ZnGa2S2Se2 (P1)

ZnGa2S2Se2 was built from ZnGa2S2Te2 (P1) by replacing Te by Se.

Method
GPAW relaxed the cell in PBEsol, with GPAW's PBE PAW data sets, plane waves to 500 eV, Gaussian smearing of 0.02 eV. A copy was also relaxed with the hybrid HSE06 (VASP) and the machine-learned potential PET-OMat-S.

Computing times, on virtual CPUs of a shared Intel Xeon server
Method | k-points | One run
PBEsol (GPAW) | 5×5×4 | 1.9 min on 2 CPUs
r2SCAN (GPAW) | 5×5×4 | 3 min on 4 CPUs
DD-RSH-CAM (VASP) | 3×3×3 | not given
HSE06 (VASP) | 3×3×3 | not given
PET-OMat-S | n/a | under 1 s on 1 CPU
One run is the wall time to compute the 7-atom cell from scratch, at fixed geometry with those k-points, plus any analysis of its bands, orbitals and charges, which differs between methods. One run of DD-RSH-CAM (VASP) leaves out the run for its permittivity. Semilocal runs correct the energies, forces and stresses of HSE06 (VASP) for a coarse k-mesh, and a single run's time leaves them out.

The formation energy's elemental references include the S8 molecule. The HSE06 k-mesh is coarse, which can put its gap about 0.05 eV off.

Structure
data_ZnGa2S2Se2
_symmetry_space_group_name_H-M 'P1'
_symmetry_Int_Tables_number 1
_cell_length_a 5.374
_cell_length_b 5.408
_cell_length_c 6.509
_cell_angle_alpha 113.71
_cell_angle_beta 114.21
_cell_angle_gamma 90.03
loop_
_atom_site_label
_atom_site_fract_x
_atom_site_fract_y
_atom_site_fract_z
S1 0.3932 0.9125 0.253
S2 0.6317 0.6415 0.7374
Zn1 0.0024 0.0186 0.9969
Ga1 0.2613 0.7783 0.4954
Ga2 0.5011 0.5352 0.9942
Se1 0.0968 0.1633 0.721
Se2 0.8683 0.3972 0.2702

Properties
Band gap (eV): PBEsol gives 1.74, HSE06 gives 2.88
Formation energy (eV/atom): PBEsol gives −0.684, HSE06 gives −0.809, PET-OMat-S gives −0.685
Volume per atom (Å³): PBEsol gives 22.12, HSE06 gives 22.83, PET-OMat-S gives 23.37
Bulk modulus (GPa): PBEsol gives 45, PET-OMat-S gives 40
Harmonic-mean electron mass (m_e): PBEsol gives 0.167, HSE06 gives 0.202
Harmonic-mean hole mass (m_e): PBEsol gives 0.35, HSE06 gives 0.44

In PBEsol the gap is direct; the valence edge is mainly Se p and S p.

Stability
At 0 K, PBEsol finds no imaginary vibration at the zone centre.